Relaxed structures: Zn2In2O5

Biaxial strain was applied to Zn2In2O5 in the (0001) plane. Positive strain is tensile. Indices refer to the conventional cell of the ordered crystal (P63/mmc). The atoms and the rest of the lattice relaxed, so that the only stress is the imposed one.

Zn2In2O5 (P63/mmc), +1% biaxial strain in the (0001) plane, relaxed in PBEsol (VASP):
{"group": "P6_3/mmc", "cell": {"a": 3.47, "c": 22.59}, "sites": [["In", "2a", 0, 0, 0], ["In", "2d", "1/3", "2/3", 0.75], ["O", "2c", "1/3", "2/3", 0.25], ["O", "4f", "1/3", "2/3", 0.0445], ["O", "4f", "1/3", "2/3", 0.6539], ["Zn", "4f", "1/3", "2/3", 0.1312]]}

Zn2In2O5 (P63/mmc), +2% biaxial strain in the (0001) plane, relaxed in PBEsol (VASP):
{"group": "P6_3/mmc", "cell": {"a": 3.504, "c": 22.392}, "sites": [["In", "2a", 0, 0, 0], ["In", "2d", "1/3", "2/3", 0.75], ["O", "2c", "1/3", "2/3", 0.25], ["O", "4f", "1/3", "2/3", 0.0442], ["O", "4f", "1/3", "2/3", 0.6535], ["Zn", "4f", "1/3", "2/3", 0.1315]]}

Zn2In2O5 (P63/mmc), +3% biaxial strain in the (0001) plane, relaxed in PBEsol (VASP):
{"group": "P6_3/mmc", "cell": {"a": 3.538, "c": 22.194}, "sites": [["In", "2a", 0, 0, 0], ["In", "2d", "1/3", "2/3", 0.75], ["O", "2c", "1/3", "2/3", 0.25], ["O", "4f", "1/3", "2/3", 0.0439], ["O", "4f", "1/3", "2/3", 0.6532], ["Zn", "4f", "1/3", "2/3", 0.1319]]}

Zn2In2O5 (P63/mmc), +3% biaxial strain in the (0001) plane, other dimensions held, relaxed in PBEsol (VASP):
{"group": "P6_3/mmc", "cell": {"a": 3.538, "c": 22.784}, "sites": [["In", "2a", 0, 0, 0], ["In", "2d", "1/3", "2/3", 0.75], ["O", "2c", "1/3", "2/3", 0.25], ["O", "4f", "1/3", "2/3", 0.0443], ["O", "4f", "1/3", "2/3", 0.6541], ["Zn", "4f", "1/3", "2/3", 0.1312]]}
